Relaxed structures: WMo3Se2Te6

Biaxial strain was applied to WMo3Se2Te6 in the (0001) plane. Positive strain is tensile. The atoms and the rest of the lattice relaxed, so that the only stress is the imposed one.

WMo3Se2Te6 (P3m1), -2.4% biaxial strain in the (0001) plane, relaxed in r2SCAN+rVV10:
{"group": "P3m1", "cell": {"a": 3.397, "c": 28.182}, "sites": [["Mo", "1b", "1/3", "2/3", 0.8707], ["Mo", "1c", "2/3", "1/3", 0.1293], ["Mo", "1c", "2/3", "1/3", 0.6287], ["Se", "1b", "1/3", "2/3", 0.1866], ["Se", "1c", "2/3", "1/3", 0.8134], ["Te", "1b", "1/3", "2/3", 0.0633], ["Te", "1b", "1/3", "2/3", 0.563], ["Te", "1b", "1/3", "2/3", 0.6943], ["Te", "1c", "2/3", "1/3", 0.3054], ["Te", "1c", "2/3", "1/3", 0.4372], ["Te", "1c", "2/3", "1/3", 0.9367], ["W", "1b", "1/3", "2/3", 0.3713]]}

WMo3Se2Te6 (P3m1), -2.4% biaxial strain in the (0001) plane, relaxed in rVV10:
{"group": "P3m1", "cell": {"a": 3.453, "c": 28.295}, "sites": [["Mo", "1b", "1/3", "2/3", 0.8705], ["Mo", "1c", "2/3", "1/3", 0.1294], ["Mo", "1c", "2/3", "1/3", 0.6288], ["Se", "1b", "1/3", "2/3", 0.1874], ["Se", "1c", "2/3", "1/3", 0.8125], ["Te", "1b", "1/3", "2/3", 0.0626], ["Te", "1b", "1/3", "2/3", 0.5623], ["Te", "1b", "1/3", "2/3", 0.6953], ["Te", "1c", "2/3", "1/3", 0.3044], ["Te", "1c", "2/3", "1/3", 0.438], ["Te", "1c", "2/3", "1/3", 0.9374], ["W", "1b", "1/3", "2/3", 0.3712]]}

WMo3Se2Te6 (P3m1), -1.2% biaxial strain in the (0001) plane, relaxed in r2SCAN+rVV10:
{"group": "P3m1", "cell": {"a": 3.439, "c": 28.009}, "sites": [["Mo", "1b", "1/3", "2/3", 0.8706], ["Mo", "1c", "2/3", "1/3", 0.1294], ["Mo", "1c", "2/3", "1/3", 0.6286], ["Se", "1b", "1/3", "2/3", 0.1865], ["Se", "1c", "2/3", "1/3", 0.8135], ["Te", "1b", "1/3", "2/3", 0.0635], ["Te", "1b", "1/3", "2/3", 0.5631], ["Te", "1b", "1/3", "2/3", 0.6941], ["Te", "1c", "2/3", "1/3", 0.3057], ["Te", "1c", "2/3", "1/3", 0.4371], ["Te", "1c", "2/3", "1/3", 0.9365], ["W", "1b", "1/3", "2/3", 0.3714]]}

WMo3Se2Te6 (P3m1), -1.2% biaxial strain in the (0001) plane, relaxed in rVV10:
{"group": "P3m1", "cell": {"a": 3.495, "c": 28.104}, "sites": [["Mo", "1b", "1/3", "2/3", 0.8705], ["Mo", "1c", "2/3", "1/3", 0.1294], ["Mo", "1c", "2/3", "1/3", 0.6288], ["Se", "1b", "1/3", "2/3", 0.1873], ["Se", "1c", "2/3", "1/3", 0.8126], ["Te", "1b", "1/3", "2/3", 0.0627], ["Te", "1b", "1/3", "2/3", 0.5624], ["Te", "1b", "1/3", "2/3", 0.6951], ["Te", "1c", "2/3", "1/3", 0.3047], ["Te", "1c", "2/3", "1/3", 0.4379], ["Te", "1c", "2/3", "1/3", 0.9372], ["W", "1b", "1/3", "2/3", 0.3713]]}

WMo3Se2Te6 (P3m1), +1.2% biaxial strain in the (0001) plane, relaxed in r2SCAN+rVV10:
{"group": "P3m1", "cell": {"a": 3.523, "c": 27.676}, "sites": [["Mo", "1b", "1/3", "2/3", 0.8706], ["Mo", "1c", "2/3", "1/3", 0.1293], ["Mo", "1c", "2/3", "1/3", 0.6285], ["Se", "1b", "1/3", "2/3", 0.1862], ["Se", "1c", "2/3", "1/3", 0.8137], ["Te", "1b", "1/3", "2/3", 0.0638], ["Te", "1b", "1/3", "2/3", 0.5634], ["Te", "1b", "1/3", "2/3", 0.6936], ["Te", "1c", "2/3", "1/3", 0.3063], ["Te", "1c", "2/3", "1/3", 0.4368], ["Te", "1c", "2/3", "1/3", 0.9361], ["W", "1b", "1/3", "2/3", 0.3715]]}

WMo3Se2Te6 (P3m1), +1.2% biaxial strain in the (0001) plane, relaxed in rVV10:
{"group": "P3m1", "cell": {"a": 3.58, "c": 27.728}, "sites": [["Mo", "1b", "1/3", "2/3", 0.8705], ["Mo", "1c", "2/3", "1/3", 0.1294], ["Mo", "1c", "2/3", "1/3", 0.6286], ["Se", "1b", "1/3", "2/3", 0.1872], ["Se", "1c", "2/3", "1/3", 0.8128], ["Te", "1b", "1/3", "2/3", 0.063], ["Te", "1b", "1/3", "2/3", 0.5626], ["Te", "1b", "1/3", "2/3", 0.6946], ["Te", "1c", "2/3", "1/3", 0.3052], ["Te", "1c", "2/3", "1/3", 0.4377], ["Te", "1c", "2/3", "1/3", 0.937], ["W", "1b", "1/3", "2/3", 0.3714]]}

WMo3Se2Te6 (P3m1), +2.4% biaxial strain in the (0001) plane, relaxed in r2SCAN+rVV10:
{"group": "P3m1", "cell": {"a": 3.564, "c": 27.508}, "sites": [["Mo", "1b", "1/3", "2/3", 0.8706], ["Mo", "1c", "2/3", "1/3", 0.1294], ["Mo", "1c", "2/3", "1/3", 0.6285], ["Se", "1b", "1/3", "2/3", 0.1862], ["Se", "1c", "2/3", "1/3", 0.8138], ["Te", "1b", "1/3", "2/3", 0.064], ["Te", "1b", "1/3", "2/3", 0.5635], ["Te", "1b", "1/3", "2/3", 0.6934], ["Te", "1c", "2/3", "1/3", 0.3065], ["Te", "1c", "2/3", "1/3", 0.4367], ["Te", "1c", "2/3", "1/3", 0.9359], ["W", "1b", "1/3", "2/3", 0.3716]]}

WMo3Se2Te6 (P3m1), +2.4% biaxial strain in the (0001) plane, relaxed in rVV10:
{"group": "P3m1", "cell": {"a": 3.623, "c": 27.553}, "sites": [["Mo", "1b", "1/3", "2/3", 0.8706], ["Mo", "1c", "2/3", "1/3", 0.1294], ["Mo", "1c", "2/3", "1/3", 0.6287], ["Se", "1b", "1/3", "2/3", 0.187], ["Se", "1c", "2/3", "1/3", 0.8129], ["Te", "1b", "1/3", "2/3", 0.063], ["Te", "1b", "1/3", "2/3", 0.5628], ["Te", "1b", "1/3", "2/3", 0.6946], ["Te", "1c", "2/3", "1/3", 0.3053], ["Te", "1c", "2/3", "1/3", 0.4375], ["Te", "1c", "2/3", "1/3", 0.9369], ["W", "1b", "1/3", "2/3", 0.3714]]}

WMo3Se2Te6 (P3m1), +2.4% biaxial strain in the (0001) plane, other dimensions held, relaxed in r2SCAN+rVV10:
{"group": "P3m1", "cell": {"a": 3.564, "c": 27.838}, "sites": [["Mo", "1b", "1/3", "2/3", 0.8705], ["Mo", "1c", "2/3", "1/3", 0.1294], ["Mo", "1c", "2/3", "1/3", 0.6286], ["Se", "1b", "1/3", "2/3", 0.1856], ["Se", "1c", "2/3", "1/3", 0.8144], ["Te", "1b", "1/3", "2/3", 0.0648], ["Te", "1b", "1/3", "2/3", 0.5643], ["Te", "1b", "1/3", "2/3", 0.6928], ["Te", "1c", "2/3", "1/3", 0.3071], ["Te", "1c", "2/3", "1/3", 0.4358], ["Te", "1c", "2/3", "1/3", 0.9352], ["W", "1b", "1/3", "2/3", 0.3715]]}

WMo3Se2Te6 (P3m1), +2.4% biaxial strain in the (0001) plane, other dimensions held, relaxed in rVV10:
{"group": "P3m1", "cell": {"a": 3.623, "c": 27.888}, "sites": [["Mo", "1b", "1/3", "2/3", 0.8705], ["Mo", "1c", "2/3", "1/3", 0.1295], ["Mo", "1c", "2/3", "1/3", 0.6287], ["Se", "1b", "1/3", "2/3", 0.1865], ["Se", "1c", "2/3", "1/3", 0.8134], ["Te", "1b", "1/3", "2/3", 0.0638], ["Te", "1b", "1/3", "2/3", 0.5635], ["Te", "1b", "1/3", "2/3", 0.6938], ["Te", "1c", "2/3", "1/3", 0.306], ["Te", "1c", "2/3", "1/3", 0.4368], ["Te", "1c", "2/3", "1/3", 0.9361], ["W", "1b", "1/3", "2/3", 0.3714]]}
